Relaxed structures from a DFT study of Sb on Zr's site in ZrSiO4 (I41/amd)

They can include metastable forms and reference structures, such as a clean host or a free molecule. Learned potentials proposed many of the starting structures, and made any amorphous part.

A periodic cell (O64SbSi16Zr15, charge +1), relaxed in r2SCAN:
96
Lattice="6.6226 -6.6226 5.988 6.6226 6.6226 5.988 -6.6226 -6.6226 5.988" pbc="T T T"
O -1.218 -1.657 2.666
O 1.219 -1.657 2.668
Si 0 -1.657 3.741
Zr 3.312 1.656 3.743
O 3.344 -2.874 4.176
O 3.344 -0.438 4.175
O 0 -2.875 4.817
O 0 -0.439 4.816
Zr 0 -4.97 5.238
Si 3.361 -1.656 5.242
O -4.535 -4.964 5.665
O -2.092 -4.966 5.661
O 2.093 -4.966 5.661
O 4.535 -4.964 5.664
O 2.092 1.653 5.66
O 4.536 1.651 5.665
O 2.148 -1.657 6.321
O 4.609 -1.656 6.332
Si -3.312 -4.968 6.736
Si 3.313 -4.967 6.736
Zr -0.001 -1.653 6.727
Sb 6.624 -1.657 6.735
Si 3.311 1.654 6.734
Zr 6.625 4.966 6.747
O 6.623 -6.131 7.149
O 6.623 -3.671 7.14
O 6.623 0.36 7.141
O 0.001 -6.189 7.154
O 0.001 -3.743 7.16
O 6.623 2.817 7.151
O -3.313 -6.187 7.811
O 3.313 -6.187 7.811
O -3.315 -3.745 7.808
O 3.315 -3.744 7.808
O 3.316 0.431 7.807
O 3.313 2.873 7.81
Zr -3.31 -8.281 8.229
Zr 3.31 -8.28 8.235
Si 0.001 -4.968 8.225
Si 6.623 -4.918 8.23
Zr 3.293 -1.656 8.247
Si 6.623 1.606 8.233
O 5.43 -1.655 8.596
O 7.815 -1.655 8.594
O -1.216 -8.278 8.673
O 1.216 -8.278 8.673
O -1.216 -1.657 8.654
O 1.216 -1.657 8.653
O -1.215 -4.977 9.305
O 1.216 -4.977 9.305
O 5.404 -4.936 9.296
O 7.842 -4.937 9.296
O 5.403 1.623 9.297
O 7.843 1.623 9.298
Si 0.001 -8.28 9.739
Zr 3.313 -4.967 9.732
Si 0 -1.657 9.729
Si 6.622 -1.656 9.72
Zr 3.309 1.654 9.73
Zr 9.937 1.654 9.727
O 3.28 -9.499 10.163
O 3.281 -7.059 10.164
O 3.32 -2.871 10.152
O 9.926 -2.871 10.153
O 3.32 -0.441 10.154
O 9.925 -0.442 10.154
O 0 -2.872 10.806
O 6.624 -2.872 10.786
O 0 -0.442 10.807
O 6.624 -0.441 10.787
O -0.001 -9.472 10.863
O 0.001 -7.088 10.866
Zr 0 -11.609 11.211
Si 3.263 -8.279 11.228
Zr 6.621 -4.966 11.229
Zr 0.001 -4.949 11.211
Si 3.312 -1.657 11.233
Si 9.934 -1.657 11.234
O 4.53 -4.969 11.649
O 2.087 -4.972 11.653
O 2.015 -8.28 12.318
O 4.475 -8.28 12.309
O 2.087 -1.657 12.299
O 4.533 -1.656 12.304
O 8.714 -1.656 12.306
O 11.159 -1.657 12.3
Si 3.311 -4.968 12.724
Zr 6.622 -1.658 12.724
O 6.623 -6.192 13.148
O 6.624 -3.746 13.144
O 3.306 -6.192 13.795
O 3.309 -3.749 13.799
Zr 3.33 -8.278 14.234
Si 6.623 -4.968 14.214
O 5.408 -4.96 15.295
O 7.838 -4.96 15.294

A periodic cell (O64SbSi16Zr15, charge -1), relaxed in r2SCAN:
96
Lattice="6.6226 -6.6226 5.988 6.6226 6.6226 5.988 -6.6226 -6.6226 5.988" pbc="T T T"
O -1.226 -1.656 2.68
O 1.225 -1.656 2.679
Si 0 -1.656 3.742
Zr 3.315 1.658 3.742
O 3.299 -2.877 4.159
O 3.298 -0.436 4.16
O 0.001 -2.883 4.803
O 0 -0.431 4.805
Zr 0 -4.967 5.246
Si 3.263 -1.657 5.231
O -4.525 -4.971 5.657
O -2.09 -4.963 5.669
O 2.09 -4.964 5.668
O 4.527 -4.971 5.658
O 2.091 1.651 5.67
O 4.527 1.658 5.658
O 2.034 -1.658 6.289
O 4.422 -1.654 6.349
Si -3.313 -4.965 6.736
Si 3.314 -4.966 6.735
Zr 0 -1.658 6.739
Sb 6.623 -1.654 6.733
Si 3.314 1.653 6.737
Zr 6.621 4.966 6.732
O 6.626 -3.857 7.121
O 6.624 0.544 7.12
O 0 -6.184 7.172
O 6.621 -6.246 7.184
O 0 -3.75 7.155
O 6.624 2.934 7.185
O -3.315 -6.189 7.803
O 3.316 -6.189 7.802
O -3.307 -3.753 7.815
O 3.309 -3.753 7.813
O 3.308 0.439 7.814
O 3.316 2.877 7.804
Zr -3.313 -8.278 8.227
Zr 3.313 -8.278 8.224
Si 0 -4.961 8.237
Si 6.624 -5.015 8.24
Zr 3.314 -1.657 8.234
Si 6.623 1.702 8.239
O -1.228 -8.278 8.623
O 1.228 -8.279 8.624
O -1.22 -1.656 8.659
O 1.22 -1.656 8.66
O 5.338 -1.657 8.792
O 7.907 -1.656 8.792
O 5.403 -4.979 9.312
O 7.844 -4.981 9.313
O -1.229 -4.94 9.293
O 1.229 -4.94 9.294
O 5.403 1.666 9.312
O 7.843 1.666 9.312
Si 0 -8.28 9.691
Zr 3.308 -4.964 9.729
Si -0.001 -1.656 9.73
Zr 3.309 1.652 9.729
Zr 9.938 1.651 9.73
Si 6.622 -1.657 9.766
O 3.324 -9.498 10.147
O 3.325 -7.059 10.147
O 3.28 -2.886 10.168
O 9.964 -2.886 10.168
O 3.281 -0.427 10.168
O 9.965 -0.427 10.168
O -0.002 -9.562 10.669
O 0 -7 10.672
O 0 -2.877 10.799
O 6.623 -2.884 10.835
O 0 -0.436 10.8
O 6.622 -0.429 10.836
Zr 0.002 -11.588 11.226
Si 3.36 -8.278 11.22
Zr 0 -4.971 11.226
Zr 6.625 -4.97 11.233
Si 3.304 -1.656 11.224
Si 9.942 -1.656 11.224
O 2.097 -4.964 11.645
O 4.534 -4.971 11.656
O 2.201 -8.277 12.338
O 4.59 -8.28 12.276
O 2.092 -1.657 12.306
O 4.528 -1.657 12.288
O 8.717 -1.656 12.287
O 11.153 -1.656 12.305
Si 3.31 -4.97 12.723
Zr 6.623 -1.656 12.722
O 6.624 -6.187 13.142
O 6.623 -3.751 13.16
O 3.315 -6.182 13.801
O 3.307 -3.747 13.791
Zr 3.309 -8.279 14.223
Si 6.623 -4.975 14.224
O 5.394 -4.998 15.28
O 7.852 -4.998 15.28

A periodic cell (O64SbSi16Zr15, atomic moments summing to 0.9 μB), relaxed in r2SCAN:
96
Lattice="6.6226 -6.6226 5.988 6.6226 6.6226 5.988 -6.6226 -6.6226 5.988" pbc="T T T"
O -1.221 -1.655 2.672
O 1.222 -1.654 2.674
Si 0 -1.654 3.742
Zr 3.315 1.66 3.742
O 3.319 -2.872 4.166
O 3.32 -0.436 4.166
O 0 -2.875 4.811
O 0 -0.433 4.811
Zr 0.001 -4.966 5.241
Si 3.31 -1.654 5.237
O -4.529 -4.966 5.662
O -2.091 -4.963 5.665
O 2.092 -4.963 5.665
O 4.53 -4.965 5.661
O 2.092 1.655 5.664
O 4.531 1.658 5.662
O 2.088 -1.654 6.305
O 4.512 -1.654 6.34
Si -3.312 -4.965 6.736
Si 3.313 -4.964 6.736
Zr 0 -1.651 6.732
Sb 6.624 -1.656 6.732
Si 3.312 1.656 6.735
Zr 6.624 4.97 6.74
O 6.625 -3.767 7.132
O 6.623 0.458 7.132
O 0.001 -6.183 7.164
O 6.624 -6.188 7.166
O 0.001 -3.744 7.158
O 6.623 2.88 7.165
O -3.313 -6.186 7.807
O 3.314 -6.185 7.807
O -3.309 -3.747 7.81
O 3.31 -3.748 7.811
O 3.311 0.439 7.81
O 3.314 2.877 7.806
Zr -3.311 -8.278 8.224
Zr 3.312 -8.278 8.229
Si 0.001 -4.961 8.232
Si 6.624 -4.967 8.236
Zr 3.307 -1.654 8.238
Si 6.623 1.659 8.235
O -1.22 -8.275 8.646
O 1.221 -8.275 8.646
O -1.218 -1.654 8.657
O 1.219 -1.654 8.657
O 5.389 -1.655 8.692
O 7.858 -1.655 8.692
O -1.22 -4.956 9.301
O 1.222 -4.956 9.3
O 5.404 -4.957 9.305
O 7.843 -4.958 9.306
O 5.403 1.651 9.304
O 7.842 1.651 9.305
Si 0.001 -8.276 9.715
Zr 3.311 -4.963 9.733
Si 0 -1.653 9.729
Si 6.623 -1.655 9.745
Zr 3.309 1.656 9.729
Zr 9.937 1.655 9.729
O 3.305 -9.496 10.154
O 3.304 -7.057 10.155
O 3.302 -2.874 10.158
O 9.944 -2.875 10.158
O 3.304 -0.433 10.159
O 9.943 -0.433 10.159
O 0.001 -9.51 10.769
O 0.001 -7.04 10.768
O 0 -2.871 10.802
O 6.624 -2.876 10.814
O 0 -0.436 10.803
O 6.623 -0.433 10.813
Zr 0 -11.593 11.22
Si 3.314 -8.277 11.224
Zr 0.001 -4.957 11.219
Zr 6.621 -4.965 11.234
Si 3.308 -1.654 11.229
Si 9.938 -1.654 11.228
O 2.092 -4.965 11.65
O 4.532 -4.967 11.653
O 2.113 -8.277 12.327
O 4.535 -8.277 12.293
O 2.089 -1.654 12.301
O 4.531 -1.654 12.295
O 8.717 -1.654 12.296
O 11.156 -1.654 12.302
Si 3.311 -4.966 12.724
Zr 6.622 -1.655 12.723
O 6.624 -6.187 13.146
O 6.624 -3.746 13.153
O 3.312 -6.184 13.798
O 3.309 -3.746 13.795
Zr 3.317 -8.276 14.226
Si 6.623 -4.969 14.22
O 5.402 -4.973 15.289
O 7.844 -4.973 15.289

A periodic cell (O168SbSi42Zr41, charge +1), relaxed in r2SCAN:
252
Lattice="-13.2452 0 5.988 -6.6226 -13.2452 0 3.3113 3.3113 14.9701" pbc="T T T"
O -4.611 -8.278 0.339
Si -3.313 -4.969 0.748
O -6.623 -12.735 1.159
O -6.623 -10.289 1.157
O -9.936 -12.806 1.822
O -3.318 -6.192 1.818
O -3.31 -3.75 1.821
Si -6.623 -5.023 2.25
Zr -3.311 -1.655 2.242
Si -6.623 -11.533 2.25
O -7.817 -8.278 2.617
O -5.433 -8.277 2.615
O -5.406 -1.674 2.663
O -1.216 -1.637 2.664
O -12.027 -11.586 3.32
O -7.846 -11.55 3.309
O -7.845 -5.007 3.309
O -5.4 -5.005 3.309
Zr -9.939 -11.592 3.742
Si -6.625 -8.278 3.741
Zr -9.938 -4.964 3.742
Zr -3.305 -4.964 3.74
Si -6.623 -1.666 3.741
O -9.926 -9.491 4.165
O -9.928 -7.064 4.165
O -3.324 -7.064 4.164
O -9.932 -2.876 4.167
O -3.31 -2.874 4.162
O -3.312 -0.436 4.163
O -13.265 -9.496 4.82
O -6.625 -9.496 4.804
O -13.265 -7.063 4.82
O -6.625 -7.06 4.805
O -6.624 -2.886 4.811
O -6.624 -0.444 4.81
O 0.002 -0.424 4.81
Zr -13.248 -11.594 5.241
Zr -6.622 -11.589 5.242
Si -9.939 -8.278 5.248
Zr -13.247 -4.964 5.242
Zr -6.622 -4.967 5.242
Si -9.934 -1.655 5.24
Si -3.311 -1.655 5.238
O -17.783 -11.583 5.666
O -15.342 -11.59 5.661
O -11.154 -11.585 5.662
O -8.716 -11.589 5.659
O -11.153 -4.971 5.663
O -8.715 -4.967 5.66
O -4.53 -4.966 5.658
O -2.089 -4.969 5.659
O -15.411 -8.277 6.326
O -11.166 -8.277 6.309
O -8.716 -8.277 6.315
O -4.537 -8.278 6.314
O -8.714 -1.655 6.312
O -4.531 -1.657 6.309
O -2.091 -1.654 6.309
O -11.156 -1.648 6.31
Si -16.559 -11.587 6.736
Si -9.934 -11.588 6.736
Zr -13.257 -8.277 6.731
Zr -6.625 -8.278 6.743
Si -9.933 -4.967 6.736
Si -3.309 -4.967 6.732
Zr -6.622 -1.655 6.739
Zr -13.244 -1.646 6.743
O -13.254 -10.365 7.16
O -6.624 -10.37 7.157
O -13.252 -6.183 7.159
O -6.62 -6.186 7.157
O -13.244 -3.739 7.162
O -6.621 -3.748 7.16
O -6.623 0.439 7.157
O 0.001 0.439 7.16
O -16.563 -10.362 7.805
O -9.934 -10.368 7.808
O -9.933 -6.186 7.809
O -3.31 -6.185 7.807
O -9.934 -3.745 7.807
O -3.308 -3.749 7.807
O -9.934 0.441 7.811
O -3.312 0.437 7.807
Si -13.246 -11.587 8.232
Zr -9.937 -8.277 8.236
Zr -3.31 -8.28 8.233
Si -13.244 -4.962 8.233
Si -6.621 -4.967 8.233
Zr -9.931 -1.654 8.232
Zr -3.31 -1.653 8.23
Si 0 1.657 8.235
Zr -16.542 -8.278 8.253
O -12.028 -1.636 8.65
O -14.463 -8.276 8.656
O -12.03 -8.275 8.65
O -7.841 -8.277 8.659
O -5.404 -8.276 8.659
O -7.841 -1.654 8.658
O -5.401 -1.657 8.656
O -1.219 -1.657 8.657
O -14.466 -11.586 9.305
O -12.027 -11.588 9.305
O -18.646 -11.549 9.298
O -14.464 -4.966 9.305
O -12.025 -4.963 9.307
O -7.84 -4.968 9.306
O -5.401 -4.969 9.309
O -1.22 1.658 9.306
O 1.22 1.657 9.306
Zr -16.552 -11.593 9.729
Zr -9.935 -11.588 9.729
Si -13.24 -8.275 9.731
Si -6.622 -8.277 9.734
Zr -9.933 -4.966 9.728
Zr -3.308 -4.966 9.722
Si -6.62 -1.655 9.73
Si 0.001 -1.656 9.73
Si -13.244 -1.645 9.729
O -16.569 -9.492 10.152
O -9.936 -9.496 10.155
O -9.934 -7.058 10.155
O -3.311 -7.054 10.153
O -9.935 -2.874 10.152
O -3.31 -2.881 10.152
O -9.936 -0.435 10.156
O -3.311 -0.436 10.155
O -13.243 -9.495 10.802
O -6.619 -9.497 10.807
O -13.243 -7.055 10.802
O -6.622 -7.057 10.808
O -13.243 -2.866 10.799
O -6.621 -2.874 10.805
O -6.618 -0.436 10.804
O -0.003 -0.438 10.805
Zr -13.244 -11.588 11.227
Si -16.56 -8.278 11.234
Si -9.934 -8.277 11.229
Si -3.311 -8.275 11.221
Zr -13.239 -4.963 11.228
Zr -6.621 -4.965 11.225
Si -9.934 -1.656 11.227
Si -3.311 -1.659 11.219
Zr -0.001 1.655 11.226
O -17.776 -11.59 11.649
O -15.337 -11.586 11.65
O -11.144 -4.966 11.655
O -8.701 -4.966 11.656
O -4.528 -4.967 11.661
O -2.092 -4.967 11.662
O -4.53 1.656 11.653
O -2.091 1.657 11.654
O 2.091 1.654 11.653
O -15.337 -8.278 12.3
O -11.151 -8.276 12.305
O -8.713 -8.277 12.301
O -4.524 -8.267 12.303
O -11.152 -1.657 12.302
O -8.713 -1.659 12.299
O -4.525 -1.668 12.302
O -2.097 -1.668 12.302
Zr -13.243 -8.278 12.725
Zr -6.626 -8.283 12.726
Si -9.922 -4.967 12.726
Si -3.311 -4.967 12.725
Zr -13.244 -1.653 12.726
Zr -6.625 -1.651 12.725
Zr 0.004 -1.651 12.725
Si -9.934 1.656 12.724
Si -3.31 1.66 12.725
O -13.243 -10.37 13.15
O -13.242 -6.186 13.148
O -13.242 -3.745 13.147
O -6.619 0.435 13.149
O -6.619 -10.37 13.151
O -6.583 -6.189 13.158
O -6.583 -3.745 13.158
O -0.003 0.435 13.151
O -16.558 -10.37 13.797
O -9.932 -10.374 13.805
O -9.914 -6.183 13.804
O -3.311 -6.159 13.85
O -9.913 -3.751 13.805
O -9.931 0.436 13.797
O -3.31 0.437 13.799
O -3.311 -3.776 13.851
Zr -9.932 -8.282 14.223
Zr -3.311 -8.294 14.203
Si -13.238 -4.966 14.219
Si -6.567 -4.967 14.217
Zr -9.932 -1.655 14.223
Zr -3.312 -1.641 14.202
Si -6.621 1.655 14.222
Si 0 1.655 14.223
O -14.464 -8.277 14.646
O -12.023 -8.277 14.649
O -7.838 -8.278 14.644
O -12.023 -1.656 14.648
O -7.837 -1.657 14.644
O -5.396 -1.663 14.649
O -1.226 -1.663 14.649
O -5.396 -8.271 14.65
O -14.456 -4.966 15.298
O -12.016 -4.967 15.292
O -7.769 -4.968 15.31
O -5.323 -4.967 15.311
O -5.399 1.648 15.294
O -1.221 1.649 15.295
O -7.84 1.654 15.296
O 1.221 1.662 15.295
Si -13.244 -8.278 15.719
Si -6.621 -8.276 15.719
Zr -9.926 -4.969 15.711
Sb -3.311 -4.967 15.718
Si -6.62 -1.659 15.719
Zr -3.311 1.646 15.724
Zr -9.933 1.653 15.717
O -16.555 -9.498 16.144
O -9.932 -9.506 16.146
O -9.927 -7.06 16.143
O -3.311 -2.956 16.127
O -9.927 -2.882 16.144
O -3.312 -0.509 16.129
O -9.932 -0.44 16.143
O -13.246 -9.498 16.792
O -13.244 -7.059 16.794
O -6.617 -7.052 16.789
O -13.244 -2.876 16.794
O -6.616 -2.883 16.788
O -6.623 -0.442 16.794
Si -9.933 -8.282 17.215
Zr -13.244 -4.967 17.213
Zr -6.642 -4.967 17.236
Si -9.933 -1.66 17.215
Zr -6.625 1.653 17.213
O -11.162 -4.969 17.638
O -8.724 -4.969 17.642
O -4.528 1.637 17.633
O -8.715 1.653 17.642
O -15.342 -8.268 18.29
O -11.153 -8.279 18.287
O -11.153 -1.659 18.288
O -8.715 -1.662 18.291
Zr -13.242 -8.283 18.713
Si -9.95 -4.969 18.714
Si -9.935 1.65 18.713
O -13.282 -6.189 19.145
O -13.283 -3.744 19.144
O -6.623 2.874 19.135
O -9.936 0.438 19.792
O -9.934 2.873 19.788
Si -13.301 -4.967 20.204
O -12.03 -1.656 20.632

A periodic cell (O168SbSi42Zr41, charge -1), relaxed in r2SCAN:
252
Lattice="-13.2452 0 5.988 -6.6226 -13.2452 0 3.3113 3.3113 14.9701" pbc="T T T"
O -4.412 -8.278 0.366
Si -3.311 -4.967 0.749
O -6.622 -10.491 1.133
O -6.622 -12.894 1.205
O -9.926 -12.812 1.818
O -3.3 -6.178 1.831
O -3.318 -3.744 1.819
Si -6.622 -11.651 2.248
Si -6.624 -4.906 2.247
Zr -3.311 -1.655 2.247
O -1.224 -1.681 2.678
O -5.398 -1.629 2.678
O -7.897 -8.279 2.794
O -5.342 -8.28 2.795
O -12.026 -11.593 3.318
O -7.838 -11.61 3.328
O -7.84 -4.946 3.327
O -5.408 -4.946 3.327
Zr -9.932 -11.585 3.744
Zr -9.934 -4.973 3.744
Zr -3.315 -4.972 3.744
Si -6.621 -1.642 3.744
Si -6.62 -8.279 3.779
O -9.96 -9.508 4.184
O -9.961 -7.048 4.184
O -3.277 -7.049 4.185
O -9.932 -2.877 4.166
O -3.314 -2.877 4.169
O -3.307 -0.434 4.169
O -13.219 -9.501 4.809
O -13.219 -7.056 4.809
O -6.622 -2.866 4.813
O -6.623 -0.428 4.823
O -0.002 -0.445 4.815
O -6.618 -9.503 4.855
O -6.62 -7.055 4.853
Zr -13.242 -11.584 5.24
Zr -6.622 -11.587 5.247
Si -9.931 -8.279 5.239
Zr -13.244 -4.975 5.238
Zr -6.624 -4.969 5.245
Si -9.933 -1.659 5.239
Si -3.312 -1.655 5.238
O -17.766 -11.6 5.656
O -15.331 -11.585 5.669
O -11.154 -11.597 5.668
O -8.713 -11.587 5.669
O -11.156 -4.959 5.668
O -8.716 -4.966 5.668
O -4.533 -4.967 5.667
O -2.092 -4.96 5.668
O -15.255 -8.279 6.281
O -11.14 -8.28 6.327
O -8.712 -8.279 6.314
O -4.521 -8.28 6.315
O -11.15 -1.667 6.313
O -8.714 -1.656 6.312
O -4.531 -1.654 6.311
O -2.092 -1.657 6.311
Si -16.555 -11.59 6.737
Si -9.933 -11.589 6.737
Zr -13.224 -8.281 6.744
Zr -6.618 -8.278 6.745
Si -9.936 -4.967 6.738
Si -3.314 -4.966 6.737
Zr -13.246 -1.677 6.731
Zr -6.623 -1.655 6.733
O -13.236 -10.374 7.164
O -6.622 -10.373 7.174
O -13.238 -6.194 7.165
O -6.629 -6.185 7.171
O -13.248 -3.761 7.161
O -6.63 -3.744 7.159
O -6.624 0.434 7.165
O 0.001 0.432 7.162
O -16.545 -10.38 7.82
O -9.932 -10.372 7.812
O -9.936 -6.186 7.811
O -3.314 -6.188 7.806
O -9.933 -3.749 7.813
O -3.316 -3.744 7.806
O -9.937 0.431 7.806
O -3.311 0.436 7.807
Si -13.244 -11.592 8.236
Zr -16.56 -8.278 8.234
Zr -9.927 -8.278 8.236
Zr -3.31 -8.279 8.234
Si -13.246 -4.976 8.235
Si -6.63 -4.962 8.233
Zr -9.937 -1.657 8.235
Zr -3.313 -1.656 8.232
Si 0.001 1.65 8.237
O -14.457 -8.283 8.658
O -12.015 -8.282 8.672
O -7.842 -8.279 8.661
O -5.4 -8.281 8.661
O -12.022 -1.682 8.667
O -7.844 -1.656 8.656
O -5.406 -1.653 8.656
O -1.22 -1.655 8.656
O -18.65 -11.612 9.316
O -14.462 -11.594 9.309
O -12.023 -11.591 9.307
O -14.464 -4.967 9.308
O -12.026 -4.972 9.306
O -7.847 -4.962 9.308
O -5.408 -4.96 9.297
O -1.219 1.647 9.308
O 1.221 1.651 9.308
Zr -16.557 -11.584 9.732
Si -13.245 -8.282 9.733
Si -6.621 -8.28 9.731
Zr -9.935 -4.967 9.733
Zr -3.317 -4.968 9.722
Si -13.247 -1.668 9.732
Si -6.625 -1.654 9.729
Si -0.001 -1.655 9.729
Zr -3.309 1.655 9.73
O -3.313 -0.433 10.143
O -16.523 -9.509 10.174
O -9.928 -9.499 10.158
O -9.93 -7.058 10.157
O -3.311 -7.066 10.154
O -9.931 -2.876 10.159
O -3.313 -2.867 10.152
O -9.931 -0.436 10.154
O -13.245 -9.501 10.807
O -6.63 -9.502 10.8
O -13.247 -7.062 10.805
O -6.621 -7.06 10.8
O -13.246 -2.883 10.809
O -6.625 -2.873 10.799
O -6.629 -0.433 10.799
O 0.008 -0.434 10.799
Si -16.546 -8.279 11.229
Si -9.931 -8.278 11.228
Si -3.31 -8.287 11.227
Zr -13.252 -4.971 11.227
Zr -6.622 -4.967 11.221
Si -9.932 -1.654 11.228
Si -3.312 -1.647 11.226
Zr -6.623 1.654 11.229
Zr 0.001 1.655 11.229
O -11.163 -4.967 11.645
O -4.537 -4.967 11.615
O -2.091 -4.966 11.614
O -17.775 -11.594 11.656
O -15.334 -11.599 11.656
O -8.724 -4.966 11.653
O -4.531 1.656 11.651
O -2.092 1.655 11.65
O 2.094 1.657 11.651
O -15.332 -8.279 12.312
O -11.154 -8.279 12.296
O -8.712 -8.275 12.301
O -4.541 -8.312 12.282
O -11.155 -1.651 12.297
O -8.714 -1.653 12.301
O -4.541 -1.623 12.283
O -2.082 -1.623 12.283
Zr -13.244 -8.279 12.727
Zr -6.616 -8.277 12.723
Si -9.948 -4.965 12.722
Si -3.313 -4.967 12.691
Zr -13.246 -1.658 12.722
Zr -6.618 -1.657 12.722
Zr -0.006 -1.658 12.723
Si -9.932 1.652 12.725
Si -3.311 1.657 12.724
O -6.627 -10.372 13.147
O -13.245 -6.187 13.147
O -6.644 -6.183 13.139
O -13.244 -3.748 13.148
O -6.644 -3.75 13.137
O -6.626 0.438 13.148
O 0.004 0.437 13.147
O -13.245 -10.37 13.15
O -3.312 -6.246 13.674
O -3.312 -3.689 13.674
O -16.554 -10.373 13.795
O -9.934 -10.36 13.788
O -9.961 -6.188 13.788
O -9.962 -3.741 13.787
O -9.934 0.434 13.799
O -3.311 0.444 13.799
Zr -9.933 -8.27 14.22
Zr -3.311 -8.275 14.222
Si -13.252 -4.968 14.218
Si -6.683 -4.966 14.218
Zr -9.936 -1.658 14.221
Zr -3.311 -1.66 14.221
Si -6.623 1.656 14.222
Si 0 1.655 14.221
O -14.463 -8.281 14.649
O -12.026 -8.278 14.644
O -7.846 -8.272 14.649
O -5.412 -8.289 14.635
O -12.028 -1.654 14.643
O -7.847 -1.66 14.649
O -5.413 -1.644 14.635
O -1.21 -1.644 14.636
O -14.474 -4.967 15.28
O -12.038 -4.967 15.295
O -7.925 -4.964 15.259
O -5.521 -4.966 15.332
O 1.218 1.645 15.293
O -7.843 1.654 15.293
O -5.405 1.663 15.293
O -1.218 1.665 15.292
Si -13.243 -8.279 15.72
Si -6.622 -8.278 15.719
Zr -9.953 -4.964 15.725
Sb -3.31 -4.968 15.718
Si -6.623 -1.654 15.718
Zr -9.934 1.657 15.719
Zr -3.31 1.677 15.714
O -16.554 -9.501 16.133
O -9.935 -9.484 16.141
O -9.943 -7.054 16.145
O -9.944 -2.87 16.142
O -3.312 -2.755 16.102
O -9.935 -0.434 16.144
O -3.312 -0.353 16.174
O -13.237 -9.5 16.789
O -13.245 -7.059 16.788
O -6.632 -7.067 16.8
O -13.248 -2.875 16.786
O -6.632 -2.864 16.8
O -6.618 -0.431 16.787
Si -9.936 -8.271 17.219
Zr -13.253 -4.967 17.21
Zr -6.614 -4.966 17.214
Si -9.937 -1.653 17.217
Zr -6.618 1.657 17.218
O -11.153 -4.965 17.65
O -8.713 -4.965 17.631
O -8.712 1.655 17.639
O -4.533 1.681 17.648
O -15.327 -8.31 18.272
O -11.155 -8.275 18.291
O -11.156 -1.657 18.288
O -8.715 -1.65 18.286
Zr -13.251 -8.278 18.713
Si -9.921 -4.967 18.711
Si -9.932 1.655 18.712
O -13.228 -6.184 19.129
O -13.228 -3.751 19.128
O -6.621 2.874 19.14
O -9.934 0.427 19.776
O -9.932 2.867 19.787
Si -13.186 -4.967 20.208
O -12.021 -1.662 20.637
